Crystal record: SrMn4CrO7 (Cmc21)

The starting structure is that of BaCo4InO7 (P63mc), with Co replaced by Mn, In replaced by Cr, and Ba replaced by Sr.

Method
VASP relaxed the atoms and the lattice in PBE+U, with PBE PAW potentials (O, Cr_pv, Mn_pv, Sr_sv), a 520 eV cutoff, Gaussian smearing of 0.05 eV, U = 3.7 eV on Cr d, U = 3.9 eV on Mn d and 4×4×2 k-points along the computed cell's own vectors. r2SCAN was run once at that geometry, with no U, from the same starting spins. Its potential for Cr has the 3p shell in the core. The spins are collinear and spin–orbit coupling is left out, so no moment has an orbital part. An atom's moment is the part within a sphere round it, so the atoms' moments needn't add up to the cell's. In a test, such moments on V to Ni lay typically 0.2 to 0.4 μB from measured ordered moments. In a test, a search of spin orders like the one below ended with antiparallel spins for three in four known antiferromagnets, and with parallel ones for seven in eight ferromagnets.

Computing times, on virtual CPUs of a shared Intel Xeon server
Method | k-points | Work | Runs | Total CPU time
PBE+U (VASP) | 4×4×2 | 1 cell of 26 atoms, relaxed | 13 | 8.6 h
r2SCAN (VASP) | 4×4×2 | 1 cell of 26 atoms, fixed geometry | 1 | 1.7 h
A total includes any relaxation, mostly from another method's geometry, and further runs for band edges, spin states, other properties or references, whose cells and meshes can differ.

A machine-learned potential finds that the relaxed structure, once disturbed, distorts and gains about 62 meV per atom or more. In a metal, r2SCAN tends to overstate moments. The PBE+U formation energy is against the pure elements, each relaxed by the same method but with no U on Cr or Mn. It includes the fitted corrections of Wang et al. (2021) that the Materials Project uses: −0.687 eV for each O, −1.999 eV for each Cr and −1.668 eV for each Mn. In a test on known compounds, such values lay typically 0.05 eV per atom from measured enthalpies, and over 0.18 in one case of ten. It doesn't show whether the crystal is stable against other compounds.

Results
Property | Method and value
Net spin moment of the 26-atom cell | PBE+U gives 4.53 μB, r2SCAN gives 4.37 μB
Formation energy | PBE+U gives −2.115 eV/atom
Volume | PBE+U gives 13.46 Å³ per atom

In PBE+U the state given has antiparallel spins that don't cancel, and no gap or one of under 0.1 eV. Its spins started with sizes of 4 μB on Cr and 5 μB on Mn. The crystal was first relaxed from a start with parallel spins, and two other patterns of signs were then tried at that geometry. The lower lay 43 meV per atom of Cr or Mn below the first state, so it was relaxed in its turn and is the one given. The first had parallel spins, with a net moment of 44.00 μB for this cell. An order that wasn't tried may lie lower. The relaxation kept the symmetry of the atoms and their starting spins. Any distortions of under 0.02 Å were then averaged out. The crystal started in the space group P63mc and ended in Cmc21. That change may belong to this one state at 0 K, and need not be seen in a sample.

Structure
The crystal is orthorhombic, Cmc21 (No. 36), with a = 6.071 Å, b = 10.983 Å, c = 10.495 Å. These and the sites are of the conventional cell, and the computed one has 26 atoms.

Element | Site | Position | Spin moment in PBE+U (μB) | Spin moment in r2SCAN (μB)
O | 8b | 0.2491, 0.3891, 0.4989 | −0.02 | 0.00
O | 4a | 0, 0.1707, 0.5165 | −0.04 | −0.08
O | 4a | 0, 0.0032, 0.2701 | −0.04 | −0.02
O | 8b | 0.2568, 0.2468, 0.2276 | 0.01 | 0.01
O | 4a | 0, 0.4929, 0.2059 | −0.09 | −0.02
Cr | 4a | 0, 0.6734, 0.1162 | 2.92 | 2.84
Mn | 8b | 0.2303, 0.4142, 0.3129 | 4.20 | 3.97
Mn | 4a | 0, 0.1808, 0.3272 | −4.38 | −4.18
Mn | 4a | 0, 0.0054, 0.0715 | −4.50 | −4.35
Sr | 4a | 0, 0.3019, 0.0371 | 0.00 | 0.00